Relaxed structures: Cu2GeS3

In Cu2GeS3, one Ge atom in 5 was replaced by Si, In or Bi. All runs used one cell of 30 atoms, in which the atoms and the lattice relaxed.

Si substituting for Ge in Cu2GeS3 (Imm2), 1 in 5, relaxed in r2SCAN:
30
Lattice="-5.5944 5.534 -2.6368 5.5944 5.534 2.6368 7.459 0 -5.2731" pbc="T T T"
S 3.632 5.534 -6.688
Cu 3.695 3.695 -5.28
Cu 7.454 3.676 -5.273
Cu 3.695 7.373 -5.28
Cu 7.454 7.392 -5.273
S 1.854 3.663 -3.961
S 5.576 3.677 -4.005
S 9.327 3.669 -3.997
S 1.854 7.405 -3.961
S 5.576 7.391 -4.005
S 9.327 7.399 -3.997
Ge -1.878 5.534 -2.807
Ge 1.855 5.534 -2.788
Ge 5.599 5.534 -2.808
Ge 9.344 5.534 -2.817
Cu 5.613 1.846 -2.652
Cu 5.613 9.222 -2.652
Cu 1.871 1.818 -2.618
Cu 1.871 9.25 -2.618
S 3.749 1.863 -1.351
S -0.019 5.534 -1.355
S 3.738 5.534 -1.368
S 7.478 5.534 -1.376
S 11.28 5.534 -1.417
S 3.749 9.206 -1.351
S 0.005 1.775 -1.291
S 0.005 9.294 -1.291
Cu 3.743 3.701 0.003
Cu 3.743 7.367 0.003
Si 5.595 5.534 2.493

Si substituting for Ge in Cu2GeS3 (Imm2), 1 in 5, relaxed in PBEsol:
30
Lattice="-5.5907 5.4976 -2.6046 5.5907 5.4976 2.6046 7.454 0 -5.2088" pbc="T T T"
S 3.625 5.498 -6.585
Cu 3.693 3.673 -5.213
Cu 7.448 3.651 -5.204
Cu 3.693 7.322 -5.213
Cu 7.448 7.344 -5.204
S 5.571 3.632 -3.977
S 9.32 3.623 -3.968
S 5.571 7.363 -3.977
S 9.32 7.372 -3.968
S 1.853 3.616 -3.931
S 1.853 7.379 -3.931
Ge -1.878 5.498 -2.766
Ge 5.596 5.498 -2.767
Ge 9.339 5.498 -2.776
Ge 1.853 5.498 -2.749
Cu 1.87 1.807 -2.577
Cu 5.61 1.832 -2.617
Cu 1.87 9.188 -2.577
Cu 5.61 9.163 -2.617
S 3.749 1.872 -1.354
S 11.276 5.498 -1.378
S 3.749 9.123 -1.354
S 0.005 1.784 -1.294
S -0.018 5.498 -1.315
S 3.735 5.498 -1.329
S 7.472 5.498 -1.335
S 0.005 9.211 -1.294
Cu 3.741 3.675 0.01
Cu 3.741 7.32 0.01
Si 5.59 5.498 2.466

Si substituting for Ge in Cu2GeS3 (Imm2), 1 in 5, relaxed in HSE06:
30
Lattice="-5.5624 5.5706 -2.683 5.5624 5.5706 2.683 7.4165 0 -5.3659" pbc="T T T"
S 3.629 5.571 -6.846
Cu 3.679 3.731 -5.374
Cu 3.679 7.411 -5.374
S 1.844 3.713 -4.004
S 5.548 3.723 -4.04
S 9.274 3.715 -4.034
S 1.844 7.428 -4.004
S 5.548 7.419 -4.04
S 9.274 7.426 -4.034
Ge -1.869 5.571 -2.869
Ge 1.843 5.571 -2.85
Ge 5.567 5.571 -2.869
Ge 9.291 5.571 -2.879
Cu 1.856 1.828 -2.668
Cu 5.578 1.845 -2.701
Cu 1.856 9.313 -2.668
Cu 5.578 9.296 -2.701
S 11.201 5.571 -1.483
S -0.021 5.571 -1.423
S 3.715 5.571 -1.435
S 7.435 5.571 -1.445
S 0.005 1.769 -1.29
S 3.723 1.853 -1.342
S 3.723 9.288 -1.342
S 0.005 9.372 -1.29
Cu -0.005 3.703 -0.005
Cu 3.724 3.732 0.004
Cu -0.005 7.438 -0.005
Cu 3.724 7.41 0.004
Si 5.564 5.571 2.519

In substituting for Ge in Cu2GeS3 (Imm2), 1 in 5, relaxed in r2SCAN:
30
Lattice="-5.6 5.6021 -2.6665 5.6 5.6021 2.6665 7.4668 0 -5.3335" pbc="T T T"
S 3.911 5.602 -6.634
Cu 3.79 3.683 -5.329
Cu 7.477 3.756 -5.322
Cu 7.477 7.448 -5.322
Cu 3.79 7.521 -5.329
S 1.895 3.744 -4.083
S 1.895 7.46 -4.083
S 5.634 3.719 -3.998
S 9.333 3.744 -4.018
S 5.634 7.485 -3.998
S 9.333 7.46 -4.018
Ge 1.882 5.602 -2.86
Ge -1.852 5.602 -2.818
Ge 5.59 5.602 -2.816
Ge 9.314 5.602 -2.781
Cu 1.852 1.909 -2.72
Cu 1.852 9.295 -2.72
Cu 5.572 1.907 -2.621
Cu 5.572 9.297 -2.621
S 3.681 1.867 -1.37
S -0.012 2.032 -1.449
S 0.038 5.602 -1.423
S 3.716 5.602 -1.377
S 7.431 5.602 -1.368
S -0.012 9.172 -1.449
S 3.681 9.337 -1.37
S 11.043 5.602 -1.291
Cu 3.707 3.705 -0.023
Cu 3.707 7.5 -0.023
In 5.606 5.602 2.518

In substituting for Ge in Cu2GeS3 (Imm2), 1 in 5, relaxed in PBEsol:
30
Lattice="-5.5765 5.5651 -2.6393 5.5765 5.5651 2.6393 7.4359 0 -5.2799" pbc="T T T"
S 3.881 5.565 -6.54
Cu 3.773 3.665 -5.275
Cu 7.445 3.74 -5.271
Cu 7.445 7.391 -5.271
Cu 3.773 7.466 -5.275
S 1.886 3.697 -4.054
S 1.886 7.433 -4.054
S 5.61 3.67 -3.974
S 9.295 3.695 -3.995
S 9.295 7.435 -3.995
S 5.61 7.46 -3.974
Ge -1.847 5.565 -2.787
Ge 1.875 5.565 -2.822
Ge 5.566 5.565 -2.785
Ge 9.278 5.565 -2.753
Cu 1.845 1.891 -2.697
Cu 1.845 9.239 -2.697
Cu 5.551 1.888 -2.596
Cu 5.551 9.243 -2.596
S 3.666 1.878 -1.373
S -0.012 2.033 -1.446
S 0.032 5.565 -1.373
S -0.012 9.098 -1.446
S 3.666 9.252 -1.373
S 3.702 5.565 -1.328
S 7.403 5.565 -1.325
S 11.012 5.565 -1.25
Cu 3.691 3.686 -0.027
Cu 3.691 7.445 -0.027
In 5.582 5.565 2.491

In substituting for Ge in Cu2GeS3 (Imm2), 1 in 5, relaxed in HSE06:
30
Lattice="-5.5924 5.6392 -2.7053 5.5924 5.6392 2.7053 7.4572 0 -5.4122" pbc="T T T"
S 3.916 5.639 -6.773
Cu 3.792 3.713 -5.413
Cu 7.47 3.77 -5.395
Cu 7.47 7.508 -5.395
Cu 3.792 7.565 -5.413
S 1.895 3.794 -4.125
S 9.321 3.796 -4.051
S 1.895 7.485 -4.125
S 9.321 7.482 -4.051
S 5.626 3.769 -4.031
S 5.626 7.51 -4.031
Ge -1.846 5.639 -2.864
Ge 1.883 5.639 -2.92
Ge 5.583 5.639 -2.868
Cu 1.845 1.932 -2.751
Ge 9.296 5.639 -2.826
Cu 1.845 9.346 -2.751
Cu 5.557 1.914 -2.657
Cu 5.557 9.364 -2.657
S 0.049 5.639 -1.501
S 3.712 5.639 -1.457
S 3.674 1.854 -1.365
S -0.011 2.03 -1.446
S 7.414 5.639 -1.436
S 11.015 5.639 -1.351
S -0.011 9.249 -1.446
S 3.674 9.425 -1.365
Cu 3.705 3.715 -0.009
Cu 3.705 7.564 -0.009
In 5.595 5.639 2.543

Bi substituting for Ge in Cu2GeS3 (Imm2), 1 in 5, relaxed in r2SCAN:
30
Lattice="-5.7477 5.5713 -2.6488 5.7477 5.5713 2.6488 7.6648 0 -5.3003" pbc="T T T"
Bi 1.926 5.571 -7.753
S 4.381 5.571 -6.495
Cu 3.917 3.641 -5.292
Cu 3.917 7.502 -5.292
S 1.953 3.722 -4.115
S 1.953 7.42 -4.115
S 5.811 3.677 -3.997
S 9.549 3.724 -4.036
S 9.549 7.419 -4.036
S 5.811 7.466 -3.997
Ge 1.977 5.571 -2.878
Ge -1.783 5.571 -2.821
Ge 5.716 5.571 -2.831
Ge 9.414 5.571 -2.789
Cu 1.907 1.891 -2.69
Cu 1.907 9.251 -2.69
Cu 5.697 1.908 -2.587
Cu 5.697 9.235 -2.587
S -0.016 1.949 -1.477
S 0.133 5.571 -1.465
S -0.016 9.193 -1.477
S 3.776 1.889 -1.351
S 3.818 5.571 -1.416
S 7.541 5.571 -1.39
S 3.776 9.254 -1.351
S 10.971 5.571 -1.209
Cu 0.008 3.701 -0.039
Cu 3.794 3.726 0.008
Cu 0.008 7.441 -0.039
Cu 3.794 7.417 0.008

Bi substituting for Ge in Cu2GeS3 (Imm2), 1 in 5, relaxed in PBEsol:
30
Lattice="-5.7107 5.5402 -2.6182 5.7107 5.5402 2.6182 7.6181 0 -5.2449" pbc="T T T"
Bi 1.917 5.54 -7.669
S 4.341 5.54 -6.396
Cu 3.884 3.626 -5.236
Cu 3.884 7.454 -5.236
S 1.94 3.68 -4.08
S 1.94 7.4 -4.08
S 5.775 3.634 -3.974
S 9.494 3.68 -4.011
S 5.775 7.446 -3.974
S 9.494 7.4 -4.011
Ge -1.776 5.54 -2.798
Ge 1.962 5.54 -2.835
Ge 5.68 5.54 -2.801
Ge 9.361 5.54 -2.763
Cu 1.898 1.877 -2.67
Cu 1.898 9.203 -2.67
Cu 5.669 1.894 -2.563
Cu 5.669 9.187 -2.563
S -0.011 1.958 -1.474
S -0.011 9.122 -1.474
S 3.75 1.905 -1.357
S 0.116 5.54 -1.411
S 3.798 5.54 -1.363
S 3.75 9.176 -1.357
S 7.502 5.54 -1.346
S 10.918 5.54 -1.16
Cu 0.007 3.692 -0.04
Cu 3.772 3.71 0.003
Cu 0.007 7.388 -0.04
Cu 3.772 7.37 0.003

Bi substituting for Ge in Cu2GeS3 (Imm2), 1 in 5, relaxed in HSE06:
30
Lattice="-5.7613 5.5996 -2.6838 5.7613 5.5996 2.6838 7.6823 0 -5.3689" pbc="T T T"
Bi 1.927 5.6 -7.845
S 4.405 5.6 -6.624
Cu 3.929 3.657 -5.367
Cu 3.929 7.542 -5.367
S 1.961 3.758 -4.152
S 1.961 7.441 -4.152
S 9.559 3.769 -4.071
S 9.559 7.43 -4.071
S 5.817 3.723 -4.034
S 5.817 7.477 -4.034
Ge -1.772 5.6 -2.858
Ge 1.987 5.6 -2.939
Ge 5.724 5.6 -2.881
Ge 9.42 5.6 -2.83
Cu 1.913 1.907 -2.703
Cu 1.913 9.293 -2.703
Cu 5.708 1.921 -2.618
Cu 5.708 9.278 -2.618
S -0.015 1.921 -1.462
S 0.155 5.6 -1.543
S 3.829 5.6 -1.503
S 7.541 5.6 -1.461
S -0.015 9.278 -1.462
S 3.798 1.872 -1.345
S 10.98 5.6 -1.274
S 3.798 9.328 -1.345
Cu 0.006 3.703 -0.035
Cu 3.804 3.726 0.033
Cu 0.006 7.496 -0.035
Cu 3.804 7.473 0.033
